Relaxed structures: CrB

The outermost plane of Cr on both faces of a (100) film of CrB was replaced by Mo, Ta or W. The film has 24 atoms in its cell. They relaxed, at the in-plane lattice that an earlier step gave it.

A (100) film of CrB, about 9 Å thick, relaxed in PBEsol:
24
Lattice="7.7726 0 0 0 2.8943 0 0 0 20.2342" pbc="T T F"
B 7.302 0.724 6.51
B 0.47 2.171 6.51
Cr 5.068 0.724 6.632
Cr 2.704 2.171 6.632
Cr 1.138 0.724 7.929
B 3.375 0.724 7.926
B 4.398 2.171 7.926
Cr 6.635 2.171 7.929
Cr 5.016 0.724 9.407
B 7.264 0.724 9.388
B 0.509 2.171 9.388
Cr 2.757 2.171 9.407
Cr 1.13 0.724 10.827
B 3.377 0.724 10.846
B 4.395 2.171 10.846
Cr 6.643 2.171 10.827
Cr 5.024 0.724 12.306
B 7.261 0.724 12.308
B 0.512 2.171 12.308
Cr 2.749 2.171 12.306
Cr 1.182 0.724 13.602
Cr 6.591 2.171 13.602
B 3.416 0.724 13.724
B 4.357 2.171 13.724

A (100) film of CrB, about 9 Å thick, with Mo for the outermost Cr, relaxed in PBEsol:
24
Lattice="7.7726 0 0 0 2.8943 0 0 0 20.2139" pbc="T T F"
Mo 5.128 0.724 6.405
Mo 2.644 2.171 6.405
B 7.345 0.724 6.5
B 0.428 2.171 6.5
B 3.366 0.724 7.877
B 4.407 2.171 7.877
Cr 1.099 0.724 7.984
Cr 6.673 2.171 7.984
Cr 5.026 0.724 9.347
Cr 2.747 2.171 9.347
B 7.264 0.724 9.43
B 0.509 2.171 9.43
B 3.378 0.724 10.784
B 4.395 2.171 10.784
Cr 1.14 0.724 10.867
Cr 6.633 2.171 10.867
Cr 4.986 0.724 12.23
Cr 2.787 2.171 12.23
B 7.252 0.724 12.337
B 0.521 2.171 12.337
B 3.458 0.724 13.714
B 4.314 2.171 13.714
Mo 1.242 0.724 13.809
Mo 6.531 2.171 13.809

A (100) film of CrB, about 9 Å thick, with Ta for the outermost Cr, relaxed in PBEsol:
24
Lattice="7.7726 0 0 0 2.8943 0 0 0 20.2139" pbc="T T F"
Ta 5.14 0.724 6.295
Ta 2.633 2.171 6.295
B 7.395 0.724 6.483
B 0.378 2.171 6.483
B 3.375 0.724 7.878
B 4.398 2.171 7.878
Cr 1.1 0.724 7.99
Cr 6.673 2.171 7.99
Cr 5.019 0.724 9.35
B 7.254 0.724 9.427
B 0.519 2.171 9.427
Cr 2.754 2.171 9.35
B 3.368 0.724 10.787
B 4.405 2.171 10.787
Cr 1.133 0.724 10.864
Cr 6.64 2.171 10.864
Cr 4.986 0.724 12.223
Cr 2.787 2.171 12.223
B 7.261 0.724 12.336
B 0.511 2.171 12.336
B 3.509 0.724 13.73
B 4.264 2.171 13.73
Ta 1.253 0.724 13.919
Ta 6.519 2.171 13.919

A (100) film of CrB, about 9 Å thick, with W for the outermost Cr, relaxed in PBEsol:
24
Lattice="7.7726 0 0 0 2.8943 0 0 0 20.2139" pbc="T T F"
W 5.111 0.724 6.403
W 2.661 2.171 6.403
B 7.331 0.724 6.473
B 0.441 2.171 6.473
B 3.36 0.724 7.897
B 4.413 2.171 7.897
Cr 1.091 0.724 7.968
Cr 6.682 2.171 7.968
Cr 5.024 0.724 9.353
B 7.261 0.724 9.423
B 0.511 2.171 9.423
Cr 2.749 2.171 9.353
B 3.375 0.724 10.791
B 4.398 2.171 10.791
Cr 1.137 0.724 10.861
Cr 6.635 2.171 10.861
Cr 4.977 0.724 12.246
Cr 2.795 2.171 12.246
B 7.246 0.724 12.317
B 0.527 2.171 12.317
B 3.445 0.724 13.741
B 4.328 2.171 13.741
W 1.225 0.724 13.811
W 6.547 2.171 13.811
